CrPI (R3m)

CrPI was modelled from CrAsI (R3m; itself made from MoSe2 by substitution) by replacing As by P.

Method
We optimised the atoms and lattice with plane-wave rev-vdW-DF2 in VASP, keeping the symmetry. We then ran r2SCAN+rVV10 (VASP) on the result.

Computing times, on virtual CPUs of a shared server
Method | k-points | One run
rev-vdW-DF2 (VASP) | 12×12×12 | 2.8 min on 2 CPUs
r2SCAN+rVV10 (VASP) | 12×12×12 | 13 min on 2 CPUs
One run is the wall time to compute the 3-atom cell from scratch, at fixed geometry with those k-points, plus any analysis of its bands, orbitals and charges, which differs between methods.

The formation energy's elemental references include the I2 molecule and orthorhombic P. The Fermi velocity is from interpolated bands, which at times puts it 10 to 20% too low. The density of states is a broadened average over interpolated bands, and can be 20% or more from the value at the Fermi level itself. Bulk CrPI was computed with parallel spins. At its relaxed geometry under rev-vdW-DF2, the lower of two antiparallel starts ends about 50 meV per magnetic atom higher, and no other order was tried.

Properties
Property | Method and value
Formation energy (eV/atom) | rev-vdW-DF2 gives 0.021
Spin moment per atom (μB) | rev-vdW-DF2 gives 0.67, r2SCAN+rVV10 gives 0.66
Volume per atom (Å³) | rev-vdW-DF2 gives 22.27
Density of states at E_F (states/eV per atom) | rev-vdW-DF2 gives 0.62, r2SCAN+rVV10 gives 0.54
Mean Fermi velocity (10⁵ m/s) | rev-vdW-DF2 gives 2.4, r2SCAN+rVV10 gives 2.6

It has no band gap in rev-vdW-DF2, and the states at the Fermi level are mainly Cr d.

Stability
In rev-vdW-DF2 it is unstable against its elements.

Structure
The crystal is trigonal (R3m). Its primitive cell in extended XYZ format, in Å:
3
Lattice="1.768 3.0623 0 -1.768 3.0623 0 0 -2.0415 6.1693" pbc="T T T"
Cr 0 2.042 0.274
P 0 4.083 1.409
I 0 2.042 4.48